Computed properties of CaAuZn2Ga (I4mm)

This crystal was derived from SrAuZn2Ga (I4mm) by replacing Sr by Ca.

Method
We optimised the atoms and lattice with plane-wave r2SCAN in our DFT code, keeping the symmetry. For comparison we relaxed it with the hybrid HSE06 (our DFT code), PBEsol (our DFT code) and the machine-learned potential PET-OMat-S.

Computing times, on virtual CPUs of a shared AMD EPYC server
Method | k-points | One run
r2SCAN (our DFT code) | 9×9×9 | 53 s on 1 CPU
PBEsol (our DFT code) | 9×9×9 | 41 s on 1 CPU
MGGAC (VASP) | 9×9×9 | not given
rSCAN (GPAW) | 9×9×9 | not given
HSE06 (our DFT code) | 7×7×7 | 1.7 min on 4 CPUs
PET-OMat-S | n/a | under 1 s on 1 CPU
One run is the wall time to compute the 5-atom cell from scratch, at fixed geometry with those k-points, plus any analysis of its bands, orbitals and charges, which differs between methods.

HSE06 tends to make a metal's bands too wide and its moments too large, so a GGA is often nearer to measurement. The density of states is a broadened average over interpolated bands, and can be 20% or more from the value at the Fermi level itself.

Structure
The crystal is tetragonal (I4mm). Its primitive cell in extended XYZ format, in Å:
5
Lattice="0 -4.1786 0 -4.1786 0 0 2.0893 -2.0893 -5.5576" pbc="T T T"
Zn -2.089 -4.179 -2.813
Zn 0 -2.089 -2.813
Ga 0 -4.179 -4.254
Ca 0 -4.179 -0.003
Au -2.089 -2.089 -1.219

Properties
Property | Method and value
Formation energy (eV/atom) | r2SCAN gives −0.472, HSE06 gives −0.419, PBEsol gives −0.430, PET-OMat-S gives −0.442
Volume per atom (Å³) | r2SCAN gives 19.41, HSE06 gives 20.12, PBEsol gives 18.97, PET-OMat-S gives 20.21
Bulk modulus (GPa) | r2SCAN gives 73, PBEsol gives 73, PET-OMat-S gives 64
Density of states at E_F (states/eV per atom) | r2SCAN gives 0.44, HSE06 gives 0.41, PBEsol gives 0.45
Shear modulus (GPa) | r2SCAN gives 20, PET-OMat-S gives 15
Debye temperature from elasticity (K) | r2SCAN gives 204, PET-OMat-S gives 180
Highest phonon at Γ (cm⁻¹) | HSE06 gives 191, PBEsol gives 207, PET-OMat-S gives 194

It has no band gap in r2SCAN. It has none in HSE06 either.

Stability
At 0 K, PBEsol finds no imaginary vibration at the zone centre.